Relaxed structures: HfTaNbC3

One point defect at a time was put into HfTaNbC3: Ta vacancy (site 1 of 2); O interstitial. The perfect cell has 48 atoms. Its lattice was held, and the atoms relaxed.

HfTaNbC3 (P3m1), relaxed in r2SCAN+rVV10:
{"group": "P3m1", "cell": {"a": 3.148, "c": 16.071}, "sites": [["C", "1c", "2/3", "1/3", 0.002], ["C", "1c", "2/3", "1/3", 0.1644], ["C", "1c", "2/3", "1/3", 0.3383], ["C", "1c", "2/3", "1/3", 0.5023], ["C", "1c", "2/3", "1/3", 0.6653], ["C", "1c", "2/3", "1/3", 0.8278], ["Hf", "1b", "1/3", "2/3", 0.2501], ["Hf", "1b", "1/3", "2/3", 0.9164], ["Nb", "1a", 0, 0, 0.0834], ["Nb", "1a", 0, 0, 0.4173], ["Ta", "1a", 0, 0, 0.749], ["Ta", "1b", "1/3", "2/3", 0.5837]]}

A neutral Ta vacancy (site 1 of 2) in HfTaNbC3 (P3m1), 48-atom cell, relaxed in r2SCAN:
{"group": "P3m1", "cell": {"a": 6.307, "c": 16.103}, "sites": [["C", "1a", 0, 0, 0.1646], ["C", "1a", 0, 0, 0.3397], ["C", "1a", 0, 0, 0.5058], ["C", "1a", 0, 0, 0.6679], ["C", "1a", 0, 0, 0.8237], ["C", "1a", 0, 0, 0.9992], ["C", "3d", 0.0007, 0.5004, 0.0008], ["C", "3d", 0.0019, 0.5009, 0.5033], ["C", "3d", 0.5002, 0.0003, 0.1636], ["C", "3d", 0.5003, 0.0007, 0.3397], ["C", "3d", 0.5041, 0.0082, 0.8275], ["C", "3d", 0.5042, 0.0084, 0.6631], ["Hf", "1c", "2/3", "1/3", 0.2504], ["Hf", "1c", "2/3", "1/3", 0.9206], ["Hf", "3d", 0.1668, 0.3335, 0.2503], ["Hf", "3d", 0.1683, 0.3365, 0.9115], ["Nb", "1b", "1/3", "2/3", 0.0817], ["Nb", "1b", "1/3", "2/3", 0.4208], ["Nb", "3d", 0.3296, 0.1648, 0.0819], ["Nb", "3d", 0.3306, 0.1653, 0.4207], ["Ta", "1c", "2/3", "1/3", 0.5813], ["Ta", "3d", 0.1697, 0.3394, 0.5866], ["Ta", "3d", 0.3471, 0.1736, 0.7495]]}

A neutral Ta vacancy (site 1 of 2) in HfTaNbC3 (P3m1), 48-atom cell, relaxed in PBEsol:
{"group": "P3m1", "cell": {"a": 6.289, "c": 15.895}, "sites": [["C", "1a", 0, 0, 0.1643], ["C", "1a", 0, 0, 0.3399], ["C", "1a", 0, 0, 0.5049], ["C", "1a", 0, 0, 0.6679], ["C", "1a", 0, 0, 0.8243], ["C", "1a", 0, 0, 0.9998], ["C", "3d", 0.0006, 0.5003, 0.0011], ["C", "3d", 0.0016, 0.5008, 0.5033], ["C", "3d", 0.5001, 0.0002, 0.1631], ["C", "3d", 0.5003, 0.0006, 0.3397], ["C", "3d", 0.5028, 0.0056, 0.6641], ["C", "3d", 0.5029, 0.0057, 0.8268], ["Hf", "1c", "2/3", "1/3", 0.2501], ["Hf", "1c", "2/3", "1/3", 0.9201], ["Hf", "3d", 0.1668, 0.3337, 0.2506], ["Hf", "3d", 0.1682, 0.3364, 0.9118], ["Nb", "1b", "1/3", "2/3", 0.082], ["Nb", "1b", "1/3", "2/3", 0.4211], ["Nb", "3d", 0.3301, 0.1651, 0.0821], ["Nb", "3d", 0.3318, 0.1659, 0.4204], ["Ta", "1c", "2/3", "1/3", 0.581], ["Ta", "3d", 0.1692, 0.3384, 0.5866], ["Ta", "3d", 0.345, 0.1725, 0.749]]}

A neutral Ta vacancy (site 1 of 2) in HfTaNbC3 (P3m1), 48-atom cell, relaxed in r2SCAN+rVV10:
{"group": "P3m1", "cell": {"a": 6.296, "c": 16.071}, "sites": [["C", "1a", 0, 0, 0.1645], ["C", "1a", 0, 0, 0.3396], ["C", "1a", 0, 0, 0.5058], ["C", "1a", 0, 0, 0.6679], ["C", "1a", 0, 0, 0.8238], ["C", "1a", 0, 0, 0.9992], ["C", "3d", 0.0007, 0.5003, 0.0007], ["C", "3d", 0.0017, 0.5009, 0.5033], ["C", "3d", 0.5002, 0.0003, 0.1635], ["C", "3d", 0.5003, 0.0007, 0.3396], ["C", "3d", 0.5037, 0.0073, 0.8273], ["C", "3d", 0.5038, 0.0076, 0.6635], ["Hf", "1c", "2/3", "1/3", 0.2504], ["Hf", "1c", "2/3", "1/3", 0.9203], ["Hf", "3d", 0.1668, 0.3335, 0.2503], ["Hf", "3d", 0.1682, 0.3365, 0.9115], ["Nb", "1b", "1/3", "2/3", 0.0817], ["Nb", "1b", "1/3", "2/3", 0.4208], ["Nb", "3d", 0.3298, 0.1649, 0.0818], ["Nb", "3d", 0.3304, 0.1652, 0.4207], ["Ta", "1c", "2/3", "1/3", 0.5813], ["Ta", "3d", 0.1698, 0.3395, 0.5868], ["Ta", "3d", 0.3465, 0.1733, 0.7494]]}

A neutral O interstitial in HfTaNbC3 (P3m1), 48-atom cell, relaxed in r2SCAN:
{"group": "P3m1", "cell": {"a": 6.307, "c": 16.103}, "sites": [["C", "1a", 0, 0, 0.0076], ["C", "1a", 0, 0, 0.1667], ["C", "1a", 0, 0, 0.3383], ["C", "1a", 0, 0, 0.5019], ["C", "1a", 0, 0, 0.6614], ["C", "1a", 0, 0, 0.8304], ["C", "3d", 0.0051, 0.5025, 0.6625], ["C", "3d", 0.5001, 0.0002, 0.1658], ["C", "3d", 0.5002, 0.0003, 0.3387], ["C", "3d", 0.5005, 0.001, 0.0038], ["C", "3d", 0.5011, 0.0021, 0.5001], ["C", "3d", 0.5174, 0.0349, 0.8184], ["Hf", "1c", "2/3", "1/3", 0.2519], ["Hf", "1c", "2/3", "1/3", 0.9158], ["Hf", "3d", 0.1628, 0.3256, 0.9209], ["Hf", "3d", 0.1667, 0.3335, 0.2516], ["Nb", "1b", "1/3", "2/3", 0.0881], ["Nb", "1b", "1/3", "2/3", 0.4176], ["Nb", "3d", 0.3308, 0.1654, 0.4173], ["Nb", "3d", 0.335, 0.1675, 0.0867], ["O", "1b", "1/3", "2/3", 0.8777], ["Ta", "1b", "1/3", "2/3", 0.7493], ["Ta", "1c", "2/3", "1/3", 0.5791], ["Ta", "3d", 0.1683, 0.3367, 0.5818], ["Ta", "3d", 0.3279, 0.1639, 0.7475]]}

A neutral O interstitial in HfTaNbC3 (P3m1), 48-atom cell, relaxed in PBEsol:
{"group": "P3m1", "cell": {"a": 6.289, "c": 15.895}, "sites": [["C", "1a", 0, 0, 0.0083], ["C", "1a", 0, 0, 0.1666], ["C", "1a", 0, 0, 0.3382], ["C", "1a", 0, 0, 0.5015], ["C", "1a", 0, 0, 0.6612], ["C", "1a", 0, 0, 0.8303], ["C", "3d", 0.004, 0.502, 0.6628], ["C", "3d", 0.5002, 0.0003, 0.1657], ["C", "3d", 0.5002, 0.0004, 0.3389], ["C", "3d", 0.5004, 0.0009, 0.0045], ["C", "3d", 0.5009, 0.0018, 0.4996], ["C", "3d", 0.5164, 0.0328, 0.8191], ["Hf", "1c", "2/3", "1/3", 0.252], ["Hf", "1c", "2/3", "1/3", 0.9164], ["Hf", "3d", 0.1622, 0.3244, 0.9206], ["Hf", "3d", 0.1669, 0.3338, 0.2517], ["Nb", "1b", "1/3", "2/3", 0.088], ["Nb", "1b", "1/3", "2/3", 0.4174], ["Nb", "3d", 0.3306, 0.1653, 0.4171], ["Nb", "3d", 0.3346, 0.1673, 0.0869], ["O", "1b", "1/3", "2/3", 0.8776], ["Ta", "1b", "1/3", "2/3", 0.7486], ["Ta", "1c", "2/3", "1/3", 0.5795], ["Ta", "3d", 0.1683, 0.3365, 0.5815], ["Ta", "3d", 0.3277, 0.1638, 0.7469]]}

A neutral O interstitial in HfTaNbC3 (P3m1), 48-atom cell, relaxed in r2SCAN+rVV10:
{"group": "P3m1", "cell": {"a": 6.296, "c": 16.071}, "sites": [["C", "1a", 0, 0, 0.0076], ["C", "1a", 0, 0, 0.1667], ["C", "1a", 0, 0, 0.3383], ["C", "1a", 0, 0, 0.5018], ["C", "1a", 0, 0, 0.6614], ["C", "1a", 0, 0, 0.8304], ["C", "3d", 0.0049, 0.5025, 0.6626], ["C", "3d", 0.5001, 0.0003, 0.1658], ["C", "3d", 0.5002, 0.0003, 0.3386], ["C", "3d", 0.5005, 0.0009, 0.0038], ["C", "3d", 0.501, 0.002, 0.5001], ["C", "3d", 0.5174, 0.0347, 0.8187], ["Hf", "1c", "2/3", "1/3", 0.2519], ["Hf", "1c", "2/3", "1/3", 0.916], ["Hf", "3d", 0.1627, 0.3254, 0.9207], ["Hf", "3d", 0.1668, 0.3335, 0.2516], ["Nb", "1b", "1/3", "2/3", 0.088], ["Nb", "1b", "1/3", "2/3", 0.4177], ["Nb", "3d", 0.3309, 0.1654, 0.4173], ["Nb", "3d", 0.3349, 0.1675, 0.0867], ["O", "1b", "1/3", "2/3", 0.8776], ["Ta", "1b", "1/3", "2/3", 0.7492], ["Ta", "1c", "2/3", "1/3", 0.5793], ["Ta", "3d", 0.1683, 0.3365, 0.5818], ["Ta", "3d", 0.328, 0.164, 0.7475]]}
